Relaxed structures: RbCd4P2As

The amount of Se in RbCd4P2As was varied, by putting it in place of one P atom in cells of 32 and 16 atoms. In each cell the atoms and the lattice relaxed.

RbCd4P2As (R-3m), relaxed in SG4 (VASP):
{"group": "R-3m", "cell": {"a": 4.371, "c": 36.473}, "sites": [["As", "3b", 0, 0, 0.5], ["Cd", "6c", 0, 0, 0.1988], ["Cd", "6c", 0, 0, 0.4119], ["P", "6c", 0, 0, 0.269], ["Rb", "3a", 0, 0, 0]]}

RbCd4P2As (R-3m), relaxed in WC (SIESTA):
{"group": "R-3m", "cell": {"a": 4.355, "c": 36.238}, "sites": [["As", "3b", 0, 0, 0.5], ["Cd", "6c", 0, 0, 0.199], ["Cd", "6c", 0, 0, 0.4116], ["P", "6c", 0, 0, 0.2694], ["Rb", "3a", 0, 0, 0]]}

Se substituting for P in RbCd4P2As (R-3m), 12.5% Se, relaxed in r2SCAN (VASP):
{"group": "R3m", "cell": {"a": 8.915, "c": 36.748}, "sites": [["As", "3a", 0, 0, 0.5023], ["As", "9b", 0.1677, 0.3353, 0.8306], ["Cd", "3a", 0, 0, 0.1963], ["Cd", "3a", 0, 0, 0.4106], ["Cd", "3a", 0, 0, 0.5875], ["Cd", "3a", 0, 0, 0.8051], ["Cd", "9b", 0.0005, 0.5003, 0.5902], ["Cd", "9b", 0.171, 0.3419, 0.5308], ["Cd", "9b", 0.1741, 0.3482, 0.1357], ["Cd", "9b", 0.1773, 0.3546, 0.7487], ["P", "3a", 0, 0, 0.2666], ["P", "9b", 0.1667, 0.3335, 0.601], ["P", "9b", 0.168, 0.336, 0.0641], ["Rb", "3a", 0, 0, 0.0001], ["Rb", "9b", 0.1671, 0.3342, 0.3327], ["Se", "3a", 0, 0, 0.7301]]}

Se substituting for P in RbCd4P2As (R-3m), 12.5% Se, relaxed in PBEsol (Quantum ESPRESSO):
{"group": "R3m", "cell": {"a": 8.838, "c": 36.239}, "sites": [["As", "3a", 0, 0, 0.5025], ["As", "9b", 0.1685, 0.337, 0.831], ["Cd", "3a", 0, 0, 0.197], ["Cd", "3a", 0, 0, 0.4114], ["Cd", "3a", 0, 0, 0.5869], ["Cd", "3a", 0, 0, 0.8053], ["Cd", "9b", 0.0004, 0.5002, 0.5894], ["Cd", "9b", 0.1713, 0.3426, 0.5309], ["Cd", "9b", 0.174, 0.3481, 0.1354], ["Cd", "9b", 0.177, 0.354, 0.7489], ["P", "3a", 0, 0, 0.2677], ["P", "9b", 0, 0.5, 0.2683], ["P", "9b", 0.168, 0.336, 0.0633], ["Rb", "3a", 0, 0, 0.9999], ["Rb", "9b", 0.1669, 0.3338, 0.3326], ["Se", "3a", 0, 0, 0.7299]]}

Se substituting for P in RbCd4P2As (R-3m), 12.5% Se, relaxed in SG4 (VASP):
{"group": "R3m", "cell": {"a": 8.829, "c": 36.163}, "sites": [["As", "3a", 0, 0, 0.502], ["As", "9b", 0.1679, 0.3359, 0.8313], ["Cd", "3a", 0, 0, 0.1968], ["Cd", "3a", 0, 0, 0.4126], ["Cd", "3a", 0, 0, 0.5868], ["Cd", "3a", 0, 0, 0.8053], ["Cd", "9b", 0.0006, 0.5003, 0.5884], ["Cd", "9b", 0.1701, 0.3401, 0.531], ["Cd", "9b", 0.1728, 0.3455, 0.1356], ["Cd", "9b", 0.1772, 0.3544, 0.7491], ["P", "3a", 0, 0, 0.2675], ["P", "9b", 0.1667, 0.3334, 0.6017], ["P", "9b", 0.1682, 0.3363, 0.0635], ["Rb", "3a", 0, 0, 0.9997], ["Rb", "9b", 0.001, 0.5005, 0.9991], ["Se", "3a", 0, 0, 0.73]]}

Se substituting for P in RbCd4P2As (R-3m), 12.5% Se, relaxed in WC (SIESTA):
{"group": "R3m", "cell": {"a": 8.788, "c": 35.992}, "sites": [["As", "3a", 0, 0, 0.5051], ["As", "9b", 0.1709, 0.3419, 0.8304], ["Cd", "3a", 0, 0, 0.1981], ["Cd", "3a", 0, 0, 0.4099], ["Cd", "3a", 0, 0, 0.5864], ["Cd", "3a", 0, 0, 0.8052], ["Cd", "9b", 0.1667, 0.3335, 0.9226], ["Cd", "9b", 0.1754, 0.3509, 0.5309], ["Cd", "9b", 0.1778, 0.3556, 0.7494], ["Cd", "9b", 0.1787, 0.3575, 0.1352], ["P", "3a", 0, 0, 0.269], ["P", "9b", 0.0001, 0.5, 0.2684], ["P", "9b", 0.168, 0.3359, 0.0629], ["Rb", "3a", 0, 0, 0.9998], ["Rb", "9b", 0.1678, 0.3357, 0.3326], ["Se", "3a", 0, 0, 0.7296]]}

Se substituting for P in RbCd4P2As (R-3m), 25% Se, relaxed in r2SCAN (VASP):
16
Lattice="2.2409 3.8814 0 -2.2409 3.8814 0 2.2409 -1.2938 24.6749" pbc="T T T"
P 0 5.175 2.427
Cd 0 2.588 2.715
Cd 0 5.175 5.018
As 0 2.588 6.305
Cd 2.241 3.881 7.081
Cd 0 2.588 9.113
Se 2.241 3.881 10.105
Rb 2.241 1.294 12.516
P 0 2.588 14.835
Cd 2.241 3.881 15.325
Cd 0 2.588 17.415
As 2.241 3.881 18.546
Cd 2.241 1.294 19.684
Cd 2.241 3.881 21.791
P 2.241 1.294 22.262
Rb 0 2.588 24.599

Se substituting for P in RbCd4P2As (R-3m), 25% Se, relaxed in PBEsol (Quantum ESPRESSO):
16
Lattice="2.2214 3.8476 0 -2.2214 3.8476 0 2.2214 -1.2825 24.3257" pbc="T T T"
P 0 5.13 2.371
Cd 0 2.565 2.694
Cd 0 5.13 4.938
As 0 2.565 6.184
Cd 2.221 3.848 7.007
Cd 0 2.565 8.975
Se 2.221 3.848 9.967
Rb 2.221 1.283 12.361
P 0 2.565 14.602
Cd 2.221 3.848 15.142
Cd 0 2.565 17.167
As 2.221 3.848 18.284
Cd 2.221 1.283 19.409
Cd 2.221 3.848 21.455
P 2.221 1.283 21.97
Rb 0 2.565 24.243

Se substituting for P in RbCd4P2As (R-3m), 25% Se, relaxed in SG4 (VASP):
16
Lattice="2.2196 3.8444 0 -2.2196 3.8444 0 2.2196 -1.2815 24.2789" pbc="T T T"
P 0 5.126 2.361
Cd 0 2.563 2.728
Cd 0 5.126 4.922
As 0 2.563 6.149
Cd 2.22 3.844 6.978
Cd 0 2.563 8.933
Se 2.22 3.844 9.922
Rb 2.22 1.281 12.358
P 0 2.563 14.579
Cd 2.22 3.844 15.145
Cd 0 2.563 17.143
As 2.22 3.844 18.25
Cd 2.22 1.281 19.371
Cd 2.22 3.844 21.402
P 2.22 1.281 21.927
Rb 0 2.563 24.203

Se substituting for P in RbCd4P2As (R-3m), 25% Se, relaxed in WC (SIESTA):
16
Lattice="2.2042 3.8178 0 -2.2042 3.8178 0 2.2042 -1.2726 24.166" pbc="T T T"
P 0 5.09 2.311
Cd 0 2.545 2.73
Cd 0 5.09 4.874
As 0 2.545 6.124
Cd 2.204 3.818 6.978
Cd 0 2.545 8.913
Se 2.204 3.818 9.939
Rb 2.204 1.273 12.264
P 0 2.545 14.487
Cd 2.204 3.818 15.042
Cd 0 2.545 17.042
As 2.204 3.818 18.163
Cd 2.204 1.273 19.291
Cd 2.204 3.818 21.312
P 2.204 1.273 21.84
Rb 0 2.545 24.1
